Relaxed structures: MgZnO2

The crystal structure of MgZnO2 was changed from C2/m to R-3m or P3m1. The composition was held, and the atoms and the lattice relaxed within each structure's symmetry.

MgZnO2 (C2/m), relaxed in PBEsol (VASP):
{"group": "C2/m", "cell": {"a": 9.956, "b": 3.002, "c": 8.477, "beta": 115.26}, "sites": [["Mg", "2c", 0, 0, 0.5], ["Mg", "4i", 0.1692, 0.5, 0.3325], ["O", "4i", 0.0054, 0, 0.2547], ["O", "4i", 0.1658, 0.5, 0.5803], ["O", "4i", 0.1677, 0.5, 0.085], ["Zn", "2a", 0, 0, 0], ["Zn", "4i", 0.1632, 0.5, 0.8323]]}
